Relaxed structures: Fe4PtPd2Ni3

In Fe4PtPd2Ni3, every Fe atom was replaced by Cr, Mn or Co. Each began in the structure of Fe4PtPd2Ni3, and the atoms and the lattice relaxed within its symmetry.

Fe4PtPd2Ni3 (P4mm), spin-polarized, relaxed in PBEsol:
{"group": "P4mm", "cell": {"a": 2.602, "c": 18.023}, "sites": [["Fe", "1a", 0, 0, 0.212], ["Fe", "1a", 0, 0, 0.3968], ["Fe", "1a", 0, 0, 0.6083], ["Fe", "1a", 0, 0, 0.7932], ["Ni", "1b", 0.5, 0.5, 0.3045], ["Ni", "1b", 0.5, 0.5, 0.7007], ["Ni", "1b", 0.5, 0.5, 0.8849], ["Pd", "1b", 0.5, 0.5, 0.1076], ["Pd", "1b", 0.5, 0.5, 0.5027], ["Pt", "1a", 0, 0, 0.9892]]}

Fe4PtPd2Ni3 (P4mm), spin-polarized, relaxed in HSE06:
{"group": "P4mm", "cell": {"a": 2.703, "c": 17.807}, "sites": [["Fe", "1a", 0, 0, 0.2086], ["Fe", "1a", 0, 0, 0.3959], ["Fe", "1a", 0, 0, 0.6097], ["Fe", "1a", 0, 0, 0.796], ["Ni", "1b", 0.5, 0.5, 0.3029], ["Ni", "1b", 0.5, 0.5, 0.7075], ["Ni", "1b", 0.5, 0.5, 0.8862], ["Pd", "1b", 0.5, 0.5, 0.104], ["Pd", "1b", 0.5, 0.5, 0.5024], ["Pt", "1a", 0, 0, 0.9866]]}

Mn4PtPd2Ni3 (P4mm), spin-polarized, relaxed in r2SCAN:
{"group": "P4mm", "cell": {"a": 2.878, "c": 16.294}, "sites": [["Mn", "1a", 0, 0, 0.2086], ["Mn", "1a", 0, 0, 0.3951], ["Mn", "1a", 0, 0, 0.6126], ["Mn", "1a", 0, 0, 0.7976], ["Ni", "1b", 0.5, 0.5, 0.3013], ["Ni", "1b", 0.5, 0.5, 0.7064], ["Ni", "1b", 0.5, 0.5, 0.8845], ["Pd", "1b", 0.5, 0.5, 0.1053], ["Pd", "1b", 0.5, 0.5, 0.504], ["Pt", "1a", 0, 0, 0.9847]]}

Mn4PtPd2Ni3 (P4mm), spin-polarized, relaxed in HSE06 (doubtful: it relaxed to a cell whose proportions differ from the given one's by over 8%):
{"group": "P4mm", "cell": {"a": 3.037, "c": 15.28}, "sites": [["Mn", "1a", 0, 0, 0.205], ["Mn", "1a", 0, 0, 0.3953], ["Mn", "1a", 0, 0, 0.6097], ["Mn", "1a", 0, 0, 0.7994], ["Ni", "1b", 0.5, 0.5, 0.3013], ["Ni", "1b", 0.5, 0.5, 0.7047], ["Ni", "1b", 0.5, 0.5, 0.8928], ["Pd", "1b", 0.5, 0.5, 0.1049], ["Pd", "1b", 0.5, 0.5, 0.5025], ["Pt", "1a", 0, 0, 0.9845]]}

Co4PtPd2Ni3 (P4mm), spin-polarized, relaxed in r2SCAN:
{"group": "P4mm", "cell": {"a": 2.59, "c": 18.138}, "sites": [["Co", "1a", 0, 0, 0.211], ["Co", "1a", 0, 0, 0.3978], ["Co", "1a", 0, 0, 0.6091], ["Co", "1a", 0, 0, 0.7943], ["Ni", "1b", 0.5, 0.5, 0.3045], ["Ni", "1b", 0.5, 0.5, 0.7025], ["Ni", "1b", 0.5, 0.5, 0.8824], ["Pd", "1b", 0.5, 0.5, 0.1077], ["Pd", "1b", 0.5, 0.5, 0.5034], ["Pt", "1a", 0, 0, 0.9873]]}
